Relaxed structures: CrTiTaC3

One point defect at a time was put into CrTiTaC3: Ta vacancy (site 1 of 2); Ta vacancy (site 2 of 2). The perfect cell has 24 atoms. Its lattice was held, and the atoms relaxed.

CrTiTaC3 (Cm), spin-polarized, relaxed in PBEsol:
{"group": "Cm", "cell": {"a": 15.359, "b": 3.07, "c": 5.268, "beta": 109.74}, "sites": [["C", "2a", 0.0868, 0, 0.4185], ["C", "2a", 0.0915, 0.5, 0.9226], ["C", "2a", 0.2384, 0, 0.2403], ["C", "2a", 0.2429, 0.5, 0.7446], ["C", "2a", 0.4185, 0, 0.0861], ["C", "2a", 0.4185, 0.5, 0.5848], ["Cr", "2a", 0.1656, 0, 0.8064], ["Cr", "2a", 0.1664, 0.5, 0.3576], ["Ta", "2a", 0.3256, 0.5, 0.1602], ["Ta", "2a", 0.3303, 0, 0.6664], ["Ti", "2a", 0.0054, 0.5, 0.5034], ["Ti", "2a", 0.0103, 0, 0.0091]]}

A neutral Ta vacancy (site 1 of 2) in CrTiTaC3 (Cm), 24-atom cell, spin-polarized, relaxed in PBEsol:
23
Lattice="3.0696 5.2681 0.0147 3.0696 -5.2681 -0.0147 1.5348 2.6137 -7.221" pbc="T T T"
Ti 4.628 2.615 -7.218
Ti 6.15 5.224 -7.211
C 4.642 -0.882 -6.076
C 6.145 1.703 -6.071
C 3.063 1.742 -6.041
C 4.564 4.395 -6.029
Ta 1.512 0.867 -4.765
Ta 3.058 3.516 -4.751
Ta 4.612 0.86 -4.743
C 4.553 -2.613 -3.529
C 3.065 -0.057 -3.522
C 4.647 2.654 -3.513
C 6.135 -0.006 -3.407
Cr 3.062 -3.316 -2.493
Cr 1.711 -0.981 -2.469
Cr 4.422 -0.975 -2.478
Cr 3.09 1.738 -2.227
C 3.064 -1.758 -1.25
C 1.584 0.889 -1.31
C 4.57 0.893 -1.291
C 3.081 3.464 -1.305
Ti 4.598 -2.631 -0.083
Ti 6.134 0.003 -0.132

A neutral Ta vacancy (site 1 of 2) in CrTiTaC3 (Cm), 24-atom cell, spin-polarized, relaxed in r2SCAN (doubtful):
23
Lattice="3.1009 5.3366 0.0054 3.1009 -5.3366 -0.0054 1.5505 2.6608 -7.3405" pbc="T T T"
C 4.7 -0.866 -6.174
C 6.2 1.721 -6.167
C 4.596 4.471 -6.16
C 3.1 1.773 -6.127
Ta 4.655 0.891 -4.85
Ta 1.535 0.902 -4.848
Ta 3.096 3.566 -4.836
C 3.099 -0.024 -3.579
C 1.578 2.635 -3.556
C 4.623 2.632 -3.559
C 3.096 5.322 -3.568
Cr 1.668 -0.916 -2.476
Cr 4.538 -0.921 -2.49
Cr 6.189 1.815 -2.484
Cr 3.124 1.823 -2.326
C 3.091 -1.761 -1.305
C 1.567 0.895 -1.292
C 4.642 0.904 -1.26
C 3.113 3.56 -1.295
Ti 4.644 -2.672 -0.089
Ti 6.186 -0.003 -0.086
Ti 3.126 0.024 -0.02
Ti 4.659 2.636 -0.004

A neutral Ta vacancy (site 2 of 2) in CrTiTaC3 (Cm), 24-atom cell, spin-polarized, relaxed in PBEsol:
23
Lattice="3.0696 5.2681 0.0147 3.0696 -5.2681 -0.0147 1.5348 2.6137 -7.221" pbc="T T T"
C 4.611 -0.931 -6.081
C 6.177 1.751 -6.072
C 3.029 1.76 -6.04
C 4.598 4.376 -6.037
Ta 3.077 -1.774 -4.754
Ta 1.523 0.882 -4.761
Ta 3.047 3.501 -4.76
C 3.112 0.02 -3.524
C 6.088 0.02 -3.524
C 4.6 2.577 -3.517
C 4.6 -2.64 -3.418
Cr 4.596 -0.683 -2.488
Cr 3.245 1.652 -2.464
Cr 5.956 1.658 -2.474
Cr 1.556 -0.896 -2.238
C 3.035 -1.741 -1.301
C 1.546 0.83 -1.315
C 3.119 3.523 -1.306
C 4.599 0.876 -1.246
Ti 4.6 -2.631 -0.142
Ti 6.132 0.003 -0.079
Ti 1.559 -2.633 -0.008
Ti 3.081 -0.024 0

A neutral Ta vacancy (site 2 of 2) in CrTiTaC3 (Cm), 24-atom cell, spin-polarized, relaxed in r2SCAN (doubtful):
23
Lattice="3.1009 5.3366 0.0054 3.1009 -5.3366 -0.0054 1.5505 2.6608 -7.3405" pbc="T T T"
C 4.65 -0.947 -6.173
C 3.045 1.802 -6.165
C 6.251 1.802 -6.175
C 4.65 4.44 -6.127
Ta 3.104 -1.777 -4.855
Ta 1.546 0.898 -4.842
Ta 3.086 3.571 -4.848
C 3.073 -0.036 -3.564
C 4.649 2.643 -3.58
C 1.546 2.654 -3.573
C 3.129 5.303 -3.557
Cr 4.639 -0.854 -2.49
Cr 6.09 1.745 -2.491
Cr 3.221 1.754 -2.477
Cr 1.572 -0.846 -2.331
C 3.091 -1.764 -1.266
C 1.562 0.89 -1.301
C 4.642 0.907 -1.305
C 3.117 3.563 -1.293
Ti 4.635 -2.672 -0.092
Ti 6.194 -0.004 -0.089
Ti 1.576 -2.645 -0.026
Ti 3.108 -0.032 -0.01
